Relaxed structures: NiWO4

In NiWO4, one W atom in 4 was replaced by Ga or Y. All runs used one cell of 24 atoms, in which the atoms and the lattice relaxed.

NiWO4 (P2/c), spin-polarized, not the ground state, relaxed in r2SCAN+rVV10:
{"group": "P2/c", "cell": {"a": 4.562, "b": 5.643, "c": 4.89, "beta": 90.25}, "sites": [["Ni", "2e", 0, 0.1565, 0.25], ["O", "4g", 0.2408, 0.1209, 0.9056], ["O", "4g", 0.2777, 0.3916, 0.4304], ["W", "2f", 0.5, 0.3197, 0.75]]}

Ga substituting for W in NiWO4 (P2/c), 1 in 4, spin-polarized, not the ground state, relaxed in r2SCAN:
24
Lattice="-4.4371 0 4.8565 4.5067 0 4.9229 -4.4719 5.5438 -0.0332" pbc="T T T"
W -2.197 1.829 1.105
Ni -4.463 4.656 1.189
O -1.075 0.675 2.007
O -1.175 3.401 2.078
O -3.219 2.159 2.763
O -3.403 4.864 2.9
Ni -0.017 0.781 3.676
W -2.21 3.702 3.651
O -1.017 4.864 4.401
O -5.552 2.043 4.466
O -1.201 2.159 4.538
O -5.428 4.99 4.51
O -3.245 3.401 5.223
O -3.345 0.675 5.295
O 1.105 0.661 5.321
O 1.362 3.386 5.283
Ni -4.428 4.756 6.079
W -2.223 1.829 6.196
O -1.018 0.661 6.903
O -1.275 3.386 6.941
O -3.428 4.99 7.648
O -3.305 2.043 7.692
Ni 0.104 0.781 8.548
Ga -2.175 3.835 8.54

Ga substituting for W in NiWO4 (P2/c), 1 in 4, spin-polarized, not the ground state, relaxed in PBEsol:
24
Lattice="-4.3991 0 4.8661 4.4601 0 4.9254 -4.4296 5.5074 -0.0297" pbc="T T T"
W -2.192 1.827 1.114
Ni -4.422 4.655 1.194
O -1.047 0.656 2.005
O -1.158 3.378 2.08
O -3.204 2.135 2.785
O -3.39 4.84 2.889
Ni -0.021 0.773 3.676
W -2.192 3.668 3.657
O -0.993 4.84 4.425
O -5.521 2.046 4.474
O -1.18 2.135 4.529
O -5.401 4.962 4.525
O -3.226 3.378 5.234
O 1.078 0.639 5.316
O -3.337 0.656 5.309
O 1.3 3.373 5.317
Ni -4.391 4.712 6.09
W -2.192 1.827 6.2
O -1.002 0.639 6.923
O -1.224 3.373 6.923
O -3.261 2.046 7.706
O -3.382 4.962 7.655
Ni 0.097 0.773 8.563
Ga -2.161 3.797 8.553

Ga substituting for W in NiWO4 (P2/c), 1 in 4, spin-polarized, not the ground state, relaxed in r2SCAN+rVV10:
24
Lattice="-4.4152 0 4.8453 4.4887 0 4.9155 -4.4519 5.5254 -0.0351" pbc="T T T"
W -2.188 1.822 1.102
Ni -4.443 4.643 1.185
O -1.067 0.669 2.004
O -1.163 3.387 2.073
O -3.21 2.152 2.758
O -3.387 4.854 2.89
W -2.198 3.691 3.643
Ni -0.017 0.779 3.672
O -5.524 2.046 4.45
O -1.01 4.854 4.395
O -1.187 2.152 4.527
O -5.408 4.972 4.5
O -3.233 3.387 5.213
O -3.33 0.669 5.281
O 1.101 0.653 5.309
O 1.349 3.375 5.28
Ni -4.406 4.737 6.065
W -2.209 1.822 6.183
O -1.009 0.653 6.892
O -1.257 3.375 6.921
O -3.404 4.972 7.631
O -3.288 2.046 7.681
Ni 0.109 0.779 8.529
Ga -2.162 3.814 8.523

Y substituting for W in NiWO4 (P2/c), 1 in 4, spin-polarized, not the ground state, relaxed in r2SCAN:
24
Lattice="-4.4384 0 4.9595 4.6679 0 5.1723 -4.5531 5.5229 -0.1064" pbc="T T T"
O -3.256 3.287 0.556
W -2.233 1.815 1.182
Ni -4.524 4.675 1.16
O -1.104 0.625 2.118
O -1.196 3.396 2.15
O -3.243 2.122 2.905
O -3.404 4.856 2.99
W -2.191 3.687 3.746
Ni 0.096 0.798 3.814
O -0.977 4.856 4.502
O -5.59 2.021 4.638
O -1.138 2.122 4.587
O -5.294 5.027 4.671
O -3.185 3.396 5.342
O -3.277 0.625 5.374
O 1.267 0.664 5.574
Ni -4.41 4.827 6.226
W -2.148 1.815 6.31
O -1.125 3.287 6.936
O -0.98 0.664 7.091
O -3.229 2.021 7.814
O -3.526 5.027 7.781
Y -2.076 3.863 8.812
Ni 0.191 0.798 8.85

Y substituting for W in NiWO4 (P2/c), 1 in 4, spin-polarized, not the ground state, relaxed in PBEsol:
24
Lattice="-4.4071 0 4.9543 4.6313 0 5.1635 -4.5192 5.4896 -0.1046" pbc="T T T"
W -2.22 1.821 1.185
Ni -4.491 4.665 1.16
O -1.074 0.6 2.101
O -1.177 3.379 2.137
O -3.219 2.102 2.908
O -3.393 4.824 2.972
W -2.176 3.655 3.742
Ni 0.091 0.789 3.805
O -0.958 4.824 4.511
O -5.554 2.012 4.632
O -1.132 2.102 4.576
O -5.265 4.99 4.675
O -3.174 3.379 5.347
O -3.277 0.6 5.383
O 1.247 0.655 5.556
O 1.366 3.288 5.719
Ni -4.379 4.792 6.219
W -2.131 1.821 6.299
O -1.086 3.288 6.928
O -0.967 0.655 7.091
O -3.204 2.012 7.806
O -3.493 4.99 7.763
Ni 0.189 0.789 8.843
Y -2.063 3.842 8.801

Y substituting for W in NiWO4 (P2/c), 1 in 4, spin-polarized, not the ground state, relaxed in r2SCAN+rVV10:
24
Lattice="-4.4172 0 4.9429 4.6519 0 5.1605 -4.5345 5.5076 -0.1088" pbc="T T T"
O -3.249 3.277 0.554
W -2.222 1.808 1.177
Ni -4.505 4.665 1.154
O -1.098 0.619 2.117
O -1.183 3.386 2.14
O -3.232 2.119 2.896
O -3.39 4.846 2.973
W -2.179 3.678 3.734
Ni 0.097 0.798 3.805
O -0.968 4.846 4.495
O -5.558 2.021 4.619
O -1.127 2.119 4.572
O -5.273 5.012 4.658
O -3.175 3.386 5.329
O -3.26 0.619 5.351
O 1.264 0.658 5.551
Ni -4.388 4.807 6.206
W -2.136 1.808 6.291
O -1.11 3.277 6.915
O -0.971 0.658 7.078
O -3.217 2.021 7.792
O -3.502 5.012 7.753
Ni 0.197 0.798 8.824
Y -2.062 3.854 8.786
